Computed properties of Ba5S4Te (I4/m)

This crystal was modelled from Sr5Se4Te (I4/m) by replacing Sr by Ba, then replacing Se by S.

VASP relaxed the cell in HSE06, with PBE PAW potentials (S, Te_GW, Ba_sv_GW), a 520 eV cutoff, Gaussian smearing of 0.02 eV, 25% exact exchange screened at 0.2 1/Å, and energies, forces and stresses corrected to twice the k-points along each axis by r2SCAN's change. A copy was also relaxed with r2SCAN (VASP).

Computing times, on virtual CPUs of a shared Intel Xeon server
Method | k-points | One run
HSE06 (VASP) | 2×2×2 | not given
r2SCAN (VASP) | 4×4×4 | not given
LAK (VASP) | 4×4×4 | not given
TASK (GPAW) | 4×4×4 | 6.9 min on 2 CPUs
PBE0 (VASP) | 2×2×2 | not given
One run is the wall time to compute the 10-atom cell from scratch, at fixed geometry with those k-points, plus any analysis of its bands, orbitals and charges, which differs between methods. Semilocal runs correct the energies, forces and stresses of HSE06 (VASP) for a coarse k-mesh, and a single run's time leaves them out.

Spin-orbit coupling is left out of the properties listed below, though the crystal holds Te. The formation energy's elemental references include the S8 molecule. The HSE06 k-mesh is coarse, which can put its gap about 0.1 eV off.

The crystal is tetragonal (I4/m). Its primitive cell in JSON:
{"lattice_angstrom": [[-5.1596, 5.1596, 3.2867], [5.1596, -5.1596, 3.2867], [5.1596, 5.1596, -3.2867]], "species": ["S", "S", "S", "S", "Ba", "Ba", "Ba", "Ba", "Ba", "Te"], "fractional": [[0.1037, 0.6983, 0.802], [0.8963, 0.3017, 0.198], [0.3017, 0.1037, 0.4055], [0.6983, 0.8963, 0.5945], [0.0, 0.0, 0.0], [0.1863, 0.391, 0.5773], [0.8137, 0.609, 0.4227], [0.609, 0.1863, 0.7954], [0.391, 0.8137, 0.2046], [0.5, 0.5, 0.0]]}

At 0 K, the machine-learned potential PET-OMAD-S finds no imaginary vibration in a supercell of 80 atoms.

Band gap (eV): HSE06 gives 2.74, r2SCAN gives 2.28
Formation energy (eV/atom): HSE06 gives −2.212, r2SCAN gives −2.333
Volume per atom (Å³): HSE06 gives 35.00, r2SCAN gives 35.29

In HSE06 the gap is direct; the valence edge is mainly Te p; the conduction edge is mainly Ba d. PBE0 typically makes a semiconductor's gap 0.5 eV too wide. The hybrid PBE0 in the program VASP disagrees on the band gap, giving 3.44 eV.